Relaxed structures: Ga2PAs

In Ga2PAs, every Ga atom was replaced by Al or In. Each began in the structure of Ga2PAs, and the atoms and the lattice relaxed within its symmetry.

Al2PAs (P-4m2), held on the lattice of Ga2PAs, relaxed in PBEsol (VASP):
{"group": "P-4m2", "cell": {"a": 3.923, "c": 5.545}, "sites": [["Al", "2g", 0, 0.5, 0.2412], ["As", "1d", 0, 0, 0.5], ["P", "1b", 0.5, 0.5, 0]]}
